Relaxed structures: Sc2InAl2N5

A uniaxial stress strained Sc2InAl2N5 along [100]. Positive strain is tensile. Indices refer to the conventional cell of the ordered crystal (Immm). The atoms and the rest of the lattice relaxed, so that the only stress is the imposed one.

Sc2InAl2N5 (Immm), unstable to distortion according to a learned potential, relaxed in r2SCAN (VASP):
{"group": "Immm", "cell": {"a": 3.094, "b": 4.439, "c": 15.4}, "sites": [["Al", "4i", 0, 0, 0.1011], ["In", "2c", 0, 0, 0.5], ["N", "2b", 0, 0.5, 0.5], ["N", "4j", 0, 0.5, 0.1042], ["N", "4j", 0, 0.5, 0.3093], ["Sc", "4i", 0, 0, 0.3007]]}

Sc2InAl2N5 (Immm), -3% uniaxial strain along [100], relaxed in r2SCAN (VASP):
{"group": "Immm", "cell": {"a": 3.001, "b": 4.493, "c": 15.413}, "sites": [["Al", "4i", 0, 0, 0.1006], ["In", "2c", 0, 0, 0.5], ["N", "2b", 0, 0.5, 0.5], ["N", "4j", 0, 0.5, 0.1043], ["N", "4j", 0, 0.5, 0.31], ["Sc", "4i", 0, 0, 0.3002]]}

Sc2InAl2N5 (Immm), -3% uniaxial strain along [100], relaxed in PBEsol (VASP):
{"group": "Immm", "cell": {"a": 2.996, "b": 4.47, "c": 15.373}, "sites": [["Al", "4i", 0, 0, 0.1009], ["In", "2c", 0, 0, 0.5], ["N", "2b", 0, 0.5, 0.5], ["N", "4j", 0, 0.5, 0.1047], ["N", "4j", 0, 0.5, 0.309], ["Sc", "4i", 0, 0, 0.2999]]}

Sc2InAl2N5 (Immm), -1.5% uniaxial strain along [100], relaxed in r2SCAN (VASP):
{"group": "Immm", "cell": {"a": 3.047, "b": 4.466, "c": 15.403}, "sites": [["Al", "4i", 0, 0, 0.1008], ["In", "2c", 0, 0, 0.5], ["N", "2b", 0, 0.5, 0.5], ["N", "4j", 0, 0.5, 0.1042], ["N", "4j", 0, 0.5, 0.3096], ["Sc", "4i", 0, 0, 0.3005]]}

Sc2InAl2N5 (Immm), -1.5% uniaxial strain along [100], relaxed in PBEsol (VASP):
{"group": "Immm", "cell": {"a": 3.042, "b": 4.445, "c": 15.355}, "sites": [["Al", "4i", 0, 0, 0.1012], ["In", "2c", 0, 0, 0.5], ["N", "2b", 0, 0.5, 0.5], ["N", "4j", 0, 0.5, 0.1047], ["N", "4j", 0, 0.5, 0.3086], ["Sc", "4i", 0, 0, 0.3002]]}

Sc2InAl2N5 (Immm), +1.5% uniaxial strain along [100], relaxed in r2SCAN (VASP):
{"group": "Immm", "cell": {"a": 3.14, "b": 4.412, "c": 15.404}, "sites": [["Al", "4i", 0, 0, 0.1014], ["In", "2c", 0, 0, 0.5], ["N", "2b", 0, 0.5, 0.5], ["N", "4j", 0, 0.5, 0.1042], ["N", "4j", 0, 0.5, 0.309], ["Sc", "4i", 0, 0, 0.301]]}

Sc2InAl2N5 (Immm), +1.5% uniaxial strain along [100], relaxed in PBEsol (VASP):
{"group": "Immm", "cell": {"a": 3.135, "b": 4.396, "c": 15.339}, "sites": [["Al", "4i", 0, 0, 0.1017], ["In", "2c", 0, 0, 0.5], ["N", "2b", 0, 0.5, 0.5], ["N", "4j", 0, 0.5, 0.1046], ["N", "4j", 0, 0.5, 0.308], ["Sc", "4i", 0, 0, 0.3007]]}

Sc2InAl2N5 (Immm), +3% uniaxial strain along [100], relaxed in r2SCAN (VASP):
{"group": "Immm", "cell": {"a": 3.187, "b": 4.385, "c": 15.413}, "sites": [["Al", "4i", 0, 0, 0.1017], ["In", "2c", 0, 0, 0.5], ["N", "2b", 0, 0.5, 0.5], ["N", "4j", 0, 0.5, 0.1042], ["N", "4j", 0, 0.5, 0.3088], ["Sc", "4i", 0, 0, 0.3013]]}

Sc2InAl2N5 (Immm), +3% uniaxial strain along [100], relaxed in PBEsol (VASP):
{"group": "Immm", "cell": {"a": 3.181, "b": 4.371, "c": 15.34}, "sites": [["Al", "4i", 0, 0, 0.102], ["In", "2c", 0, 0, 0.5], ["N", "2b", 0, 0.5, 0.5], ["N", "4j", 0, 0.5, 0.1046], ["N", "4j", 0, 0.5, 0.3078], ["Sc", "4i", 0, 0, 0.301]]}

Sc2InAl2N5 (Immm), +3% uniaxial strain along [100], other dimensions held, relaxed in r2SCAN (VASP):
{"group": "Immm", "cell": {"a": 3.187, "b": 4.439, "c": 15.401}, "sites": [["Al", "4i", 0, 0, 0.1015], ["In", "2c", 0, 0, 0.5], ["N", "2b", 0, 0.5, 0.5], ["N", "4j", 0, 0.5, 0.1042], ["N", "4j", 0, 0.5, 0.3088], ["Sc", "4i", 0, 0, 0.3012]]}

Sc2InAl2N5 (Immm), +3% uniaxial strain along [100], other dimensions held, relaxed in PBEsol (VASP):
{"group": "Immm", "cell": {"a": 3.181, "b": 4.421, "c": 15.344}, "sites": [["Al", "4i", 0, 0, 0.1019], ["In", "2c", 0, 0, 0.5], ["N", "2b", 0, 0.5, 0.5], ["N", "4j", 0, 0.5, 0.1047], ["N", "4j", 0, 0.5, 0.3079], ["Sc", "4i", 0, 0, 0.3009]]}
